Relaxed structures: Nb2CrRu

Films of Nb2CrRu with (110) faces were cut to different thicknesses. Each has the bulk's composition, and bare surfaces. The in-plane lattice was held at the bulk's, and all atoms relaxed.

Nb2CrRu (P4/mmm), relaxed in PBEsol (VASP):
{"group": "P4/mmm", "cell": {"a": 3.091, "c": 6.217}, "sites": [["Cr", "1c", 0.5, 0.5, 0], ["Nb", "2g", 0, 0, 0.24], ["Ru", "1d", 0.5, 0.5, 0.5]]}

The (110) surface of Nb2CrRu (P4/mmm), 4.4 Å film, spin-polarized, relaxed in r2SCAN (VASP):
8
Lattice="6.2659 0 0 0 4.4021 0 0 0 15.1845" pbc="T T F"
Nb 1.569 2.201 6.425
Nb 4.697 2.201 6.425
Cr 0 0 6.692
Ru 3.133 0 6.689
Cr 0 2.201 8.493
Ru 3.133 2.201 8.496
Nb 1.569 0 8.76
Nb 4.697 0 8.76

The (110) surface of Nb2CrRu (P4/mmm), 4.4 Å film, spin-polarized, relaxed in PBEsol (VASP):
8
Lattice="6.2173 0 0 0 4.3714 0 0 0 15.1845" pbc="T T F"
Nb 1.517 2.186 6.484
Nb 4.7 2.186 6.484
Cr 0 0 6.741
Ru 3.109 0 6.683
Cr 0 2.186 8.443
Ru 3.109 2.186 8.502
Nb 1.517 0 8.701
Nb 4.7 0 8.701

The (110) surface of Nb2CrRu (P4/mmm), 6.6 Å film, spin-polarized, relaxed in r2SCAN (VASP):
12
Lattice="6.2659 0 0 0 4.4021 0 0 0 17.369" pbc="T T F"
Nb 1.559 2.201 6.413
Nb 4.707 2.201 6.413
Cr 0 0 6.544
Ru 3.133 0 6.66
Nb 1.549 0 8.685
Nb 4.717 0 8.685
Cr 0 2.201 8.685
Ru 3.133 2.201 8.685
Ru 3.133 0 10.709
Cr 0 0 10.825
Nb 1.559 2.201 10.956
Nb 4.707 2.201 10.956

The (110) surface of Nb2CrRu (P4/mmm), 6.6 Å film, spin-polarized, relaxed in PBEsol (VASP):
12
Lattice="6.2173 0 0 0 4.3714 0 0 0 17.369" pbc="T T F"
Nb 1.505 2.186 6.472
Nb 4.712 2.186 6.472
Cr 0 0 6.615
Ru 3.109 0 6.653
Nb 1.514 0 8.685
Nb 4.703 0 8.685
Cr 0 2.186 8.685
Ru 3.109 2.186 8.685
Ru 3.109 0 10.716
Cr 0 0 10.754
Nb 1.505 2.186 10.897
Nb 4.712 2.186 10.897

The (110) surface of Nb2CrRu (P4/mmm), 8.7 Å film, relaxed in r2SCAN (VASP):
16
Lattice="6.2659 0 0 0 4.4021 0 0 0 19.5536" pbc="T T F"
Nb 1.501 2.201 6.476
Nb 4.765 2.201 6.476
Cr 0 0 6.648
Ru 3.133 0 6.635
Cr 0 2.201 8.648
Nb 1.511 0 8.654
Nb 4.755 0 8.654
Ru 3.133 2.201 8.691
Cr 0 0 10.905
Ru 3.133 0 10.863
Nb 1.511 2.201 10.9
Nb 4.755 2.201 10.9
Cr 0 2.201 12.905
Ru 3.133 2.201 12.918
Nb 1.501 0 13.078
Nb 4.765 0 13.078

The (110) surface of Nb2CrRu (P4/mmm), 8.7 Å film, relaxed in PBEsol (VASP):
16
Lattice="6.2173 0 0 0 4.3714 0 0 0 19.5536" pbc="T T F"
Nb 1.49 2.186 6.497
Nb 4.727 2.186 6.497
Cr 0 0 6.667
Ru 3.109 0 6.655
Nb 1.501 0 8.664
Nb 4.717 0 8.664
Cr 0 2.186 8.654
Ru 3.109 2.186 8.703
Cr 0 0 10.899
Ru 3.109 0 10.851
Nb 1.501 2.186 10.889
Nb 4.717 2.186 10.889
Cr 0 2.186 12.886
Ru 3.109 2.186 12.898
Nb 1.49 0 13.056
Nb 4.727 0 13.056
